Crystal record: Zn5STe4 (I-4)

The starting structure is that of ZnTe (F-43m), with 1/5 of the Te replaced by S in one ordered arrangement.

Structure relaxed by r2SCAN in our DFT code. Relaxed separately: the hybrid HSE06 (our DFT code), PBEsol (our DFT code) and the machine-learned potential PET-MAD-S 1.6.

Computing times, on virtual CPUs of a shared AMD EPYC server
Method | k-points | One run
r2SCAN (our DFT code) | 5×5×5 | 78 s on 1 CPU
PBEsol (our DFT code) | 5×5×5 | 44 s on 1 CPU
r2SCAN+rVV10 (our DFT code) | 5×5×5 | 36 s on 1 CPU
DD-PBE0 (VASP) | 3×3×3 | not given
HSE06 (our DFT code) | 3×3×3 | 42 s on 2 CPUs
PET-MAD-S 1.6 | n/a | under 1 s on 1 CPU
One run is the wall time to compute the 10-atom cell from scratch, at fixed geometry with those k-points, plus any analysis of its bands, orbitals and charges, which differs between methods. One run of DD-PBE0 (VASP) leaves out the run for its permittivity. Semilocal runs correct the energies, forces and stresses of HSE06 (our DFT code) for a coarse k-mesh, and a single run's time leaves them out.

Spin-orbit coupling is left out of the properties listed below, though the crystal holds Te. The formation energy's elemental references include the S8 molecule. The HSE06 k-mesh is coarse, which can put its gap about 0.05 eV off.

data_Zn5STe4
_symmetry_space_group_name_H-M 'I-4'
_symmetry_Int_Tables_number 82
_cell_length_a 9.43
_cell_length_b 9.43
_cell_length_c 5.964
_cell_angle_alpha 90
_cell_angle_beta 90
_cell_angle_gamma 90
loop_
_atom_site_label
_atom_site_fract_x
_atom_site_fract_y
_atom_site_fract_z
S1 0 0.5 0.25
Zn1 0.0922 0.3148 0.0249
Zn2 0 0 0.5
Te1 0.2056 0.1011 0.2492

Property | r2SCAN | HSE06 | PBEsol | PET-MAD-S 1.6
Band gap (eV) | 1.84 | 2.23 | 1.29 | n/a
Formation energy (eV/atom) | −0.629 | −0.667 | −0.467 | −0.659
Volume per atom (Å³) | 26.52 | 26.95 | 25.91 | 26.49
Mean static permittivity | 10.4 | n/a | n/a | n/a
Bulk modulus (GPa) | n/a | 52 | 55 | 51
Harmonic-mean electron mass (m_e) | 0.124 | 0.127 | 0.096 | n/a
Harmonic-mean hole mass (m_e) | 0.28 | 0.28 | 0.22 | n/a
Long-wavelength refractive index | 2.73 | n/a | n/a | n/a
Shear modulus (GPa) | n/a | 26 | 26 | 26

In r2SCAN the gap is direct; the valence edge is mainly Te p; the conduction edge is mainly Zn s and Te s.

At 0 K, r2SCAN finds no imaginary vibration at the zone centre.